Relaxed structures: In3SbS6

Films of In3SbS6 with (010) faces were cut to different thicknesses. Each has the bulk's composition, and bare surfaces. Indices refer to the conventional cell of the ordered crystal (P21/m). The in-plane lattice was held at the bulk's, and all atoms relaxed.

The (010) surface of In3SbS6 (P21/m), 3.8 Å film, relaxed in r2SCAN:
20
Lattice="12.7363 -0.0629 0 -4.6141 9.7507 0 0 0 14.9206" pbc="T T F"
S 6.231 3.29 5.41
S 9.439 5.311 6.103
S 0.026 6.664 6.276
S -3.683 8.725 6.279
S 2.298 3.14 6.758
S 3.452 9.296 6.771
In 6.562 1.483 7
In 7.089 4.817 7.047
Sb 10.087 2.973 7.226
In 1.213 1.143 7.339
In 6.91 8.545 7.582
Sb -1.965 6.715 7.695
In 1.034 4.871 7.874
In 1.56 8.205 7.92
S 4.67 0.392 8.15
S 5.824 6.548 8.162
S 11.805 0.963 8.641
S 8.096 3.024 8.645
S -1.317 4.377 8.817
S 1.891 6.398 9.511

The (010) surface of In3SbS6 (P21/m), 3.8 Å film, relaxed in PBEsol:
20
Lattice="12.333 0.0001 0 -4.4204 9.6191 0 0 0 14.9206" pbc="T T F"
S 6.019 3.298 5.423
S 9.164 5.284 6.078
S 0.126 6.563 6.214
S -3.589 8.551 6.274
S 2.369 3.086 6.747
S 3.499 9.262 6.845
In 6.341 1.555 7.063
In 6.854 4.85 7.063
Sb 9.797 2.94 7.278
In 1.389 1.032 7.366
Sb -1.884 6.68 7.642
In 6.524 8.587 7.555
In 1.059 4.77 7.858
In 1.571 8.065 7.858
S 4.413 0.357 8.075
S 5.543 6.533 8.173
S 11.502 1.069 8.647
S 7.786 3.057 8.707
S -1.251 4.335 8.842
S 1.893 6.321 9.498

The (010) surface of In3SbS6 (P21/m), 5.8 Å film, relaxed in r2SCAN:
30
Lattice="12.7363 -0.0629 0 -4.6141 9.7507 0 0 0 16.8412" pbc="T T F"
S 1.557 2.622 6.242
S 5.788 3.827 6.33
S 2.547 9.356 6.382
S -0.056 6.83 6.545
S -2.948 8.976 6.464
Sb 10.006 3.302 6.599
S 8.97 5.439 6.599
In 5.78 1.494 6.665
In 1.418 4.907 6.767
In 7.526 8.583 6.908
S 4.224 0.557 8.421
S 11.658 0.778 8.421
In 1.614 1.262 8.421
S 8.596 2.323 8.421
S -1.114 4.141 8.421
In 6.997 4.576 8.421
S 2.981 5.925 8.421
Sb -1.93 6.654 8.421
S 6.203 7.105 8.421
In 1.574 8.144 8.421
In 7.526 8.583 9.934
In 1.418 4.907 10.074
In 5.78 1.494 10.176
Sb 10.006 3.302 10.243
S 8.97 5.439 10.243
S -0.056 6.83 10.297
S -2.948 8.976 10.377
S 5.788 3.827 10.511
S 2.547 9.356 10.459
S 1.557 2.622 10.599

The (010) surface of In3SbS6 (P21/m), 5.8 Å film, relaxed in PBEsol:
30
Lattice="12.333 0.0001 0 -4.4204 9.6191 0 0 0 16.8412" pbc="T T F"
S 1.46 2.524 6.217
S 5.661 3.795 6.28
S 2.671 9.196 6.397
S 0.016 6.794 6.535
S -2.813 8.82 6.524
Sb 9.695 3.364 6.598
S 8.672 5.532 6.632
In 5.726 1.472 6.683
In 1.381 4.811 6.765
In 7.221 8.551 6.91
S 4.149 0.539 8.421
S 11.211 0.889 8.421
In 1.547 1.255 8.421
S 8.285 2.372 8.421
S -1.042 4.132 8.421
In 6.733 4.611 8.421
S 2.99 5.738 8.421
Sb -1.904 6.687 8.421
S 5.868 7.099 8.421
In 1.643 7.993 8.421
In 7.221 8.551 9.931
In 1.381 4.811 10.076
In 5.726 1.472 10.158
Sb 9.695 3.364 10.243
S 8.672 5.532 10.209
S 0.016 6.794 10.307
S -2.813 8.82 10.317
S 2.671 9.196 10.445
S 1.46 2.524 10.624
S 5.661 3.795 10.561

The (010) surface of In3SbS6 (P21/m), 7.7 Å film, relaxed in r2SCAN:
40
Lattice="12.7363 -0.0629 0 -4.6141 9.7507 0 0 0 18.7618" pbc="T T F"
S 1.377 3.234 5.365
S -0.336 7.234 5.447
S 3.127 9.672 6.067
In 0.756 5.289 6.433
S -3.322 9.291 6.391
S 5.288 3.88 6.487
S 8.862 6.102 6.52
Sb 9.764 3.819 6.625
In 6.408 1.771 6.857
In 1.049 1.903 7.321
Sb -1.797 7.36 7.371
S 2.569 6.078 8.031
S -1.137 4.621 8.067
In 2.38 8.577 8.114
In 7.827 8.482 8.155
S 4.907 0.328 8.396
S 11.614 1.122 8.45
S 8.252 2.977 8.398
In 6.339 4.667 8.532
S 6.017 7.091 9.155
S 2.105 2.597 9.607
In 1.783 5.021 10.229
S -3.492 8.566 10.312
S -0.129 6.711 10.364
S 3.215 9.36 10.365
In 5.742 1.111 10.648
In 0.295 1.206 10.607
S 5.553 3.61 10.731
S 9.259 5.066 10.695
Sb 9.919 2.328 11.391
In 7.073 7.785 11.441
In 1.714 7.917 11.905
Sb -1.642 5.869 12.137
S -0.739 3.586 12.242
In 7.366 4.399 12.329
S 2.834 5.808 12.275
S 11.445 0.397 12.37
S 4.995 0.016 12.695
S 8.458 2.454 13.315
S 6.746 6.454 13.397

The (010) surface of In3SbS6 (P21/m), 7.7 Å film, relaxed in PBEsol:
40
Lattice="12.333 0.0001 0 -4.4204 9.6191 0 0 0 18.7618" pbc="T T F"
S 1.338 3.181 5.36
S -0.209 7.199 5.584
S 3.174 9.574 6.111
S -3.203 9.129 6.386
S 5.099 3.858 6.45
In 0.836 5.216 6.51
S 8.56 6.051 6.619
Sb 9.481 3.774 6.744
In 6.197 1.756 6.892
In 1.056 1.855 7.32
Sb -1.686 7.26 7.51
S 2.683 5.971 8.066
In 2.409 8.459 8.138
S -1.034 4.575 8.186
In 7.555 8.426 8.164
S 4.703 0.282 8.39
S 11.212 1.219 8.484
S 7.941 2.949 8.516
In 6.078 4.692 8.509
S 5.734 7.092 9.195
S 2.178 2.527 9.567
S -0.028 6.67 10.246
In 1.834 4.927 10.253
S -3.3 8.4 10.278
S 3.209 9.337 10.372
In 0.358 1.194 10.598
In 5.504 1.161 10.624
S 8.946 5.044 10.576
S 5.229 3.649 10.696
Sb 9.598 2.359 11.251
In 6.857 7.765 11.442
In 1.715 7.863 11.87
Sb -1.569 5.845 12.018
S -0.647 3.568 12.143
In 7.077 4.404 12.252
S 2.814 5.761 12.312
S 11.115 0.49 12.376
S 4.739 0.045 12.65
S 8.121 2.42 13.178
S 6.574 6.439 13.402
